Cubic PuSn from first principles

PuSn was built from PuSb (Pm-3m) by relaxing it anew from the rocksalt structure, then replacing Sb by Sn.

How was it computed?
VASP relaxed the cell in PBEsol, with PBE PAW potentials (Sn_d, Pu), a 450 eV cutoff, Gaussian smearing of 0.1 eV. A copy was also relaxed with the hybrid HSE06 (our DFT code).

Computing times, on virtual CPUs of a shared AMD EPYC server
Method | k-points | One run
PBEsol (VASP) | 10×10×10 | not given
r2SCAN (our DFT code) | 10×10×10 | 24 s on 1 CPU
MS1 (VASP) | 10×10×10 | not given
HSE06 (our DFT code) | 8×8×8 | 96 s on 4 CPUs
One run is the wall time to compute the 2-atom cell from scratch, at fixed geometry with those k-points, plus any analysis of its bands, orbitals and charges, which differs between methods.

A machine-learned potential finds that this structure, once disturbed, distorts and gains at least 442 meV per atom. In compounds of U, Np and Pu the orbital moment opposes the spin and is usually the larger, so a spin moment doesn't compare with a measured moment. Several 5f metals to which DFT gives moments, such as δ-Pu and UAl2, really have no magnetic order. Spin-orbit coupling is strong in a 5f shell, and a method leaves it out unless its name or settings say otherwise. Spin-orbit coupling splits 5f bands by about 1 eV, so the gaps, masses and densities of states of a method without it are rough. Energies that count from Pu use its fcc form with parallel spins, and not the stable α phase. PBEsol: Without a Hubbard U, the 5f levels lie too near the Fermi level, and PBEsol's volumes for magnetic 5f compounds are typically 4 to 5% below the measured ones. HSE06: A partly filled 5f shell can settle in one of several states, which need not be the lowest, nor the same in every cell. HSE06 tends to make a metal's bands too wide and its moments too large, so a GGA is often nearer to measurement. The density of states is a broadened average over interpolated bands, and can be 20% or more from the value at the Fermi level itself. Bulk PuSn was computed with parallel spins. At its relaxed geometry under PBEsol, the lower of two antiparallel starts ends about 130 meV per magnetic atom lower, so the moment, gap and stability given are not the ground state's.

Where are the atoms?
The crystal is cubic (Fm-3m). Its primitive cell in extended XYZ format, in Å:
2
Lattice="0 3.0839 3.0839 3.0839 0 3.0839 3.0839 3.0839 0" pbc="T T T"
Sn 3.084 3.084 3.084
Pu 0 0 0

What is known of its stability?
At 0 K, PBEsol finds almost no stiffness against one strain.

What does the calculation predict?
Method | Formation energy (eV/atom) | Spin moment per atom (μB) | Volume per atom (Å³) | Density of states at E_F (states/eV per atom)
PBEsol | −0.006 | 2.59 | 29.33 | 4.94
HSE06 | n/a | 2.97 | 32.92 | 1.96

It has no band gap in PBEsol, and the states at the Fermi level are mainly Pu f. It has none in HSE06 either. In our DFT code, PBEsol gives a formation energy of −0.056 eV/atom. r2SCAN in our DFT code disagrees on the formation energy, giving −0.238 eV/atom.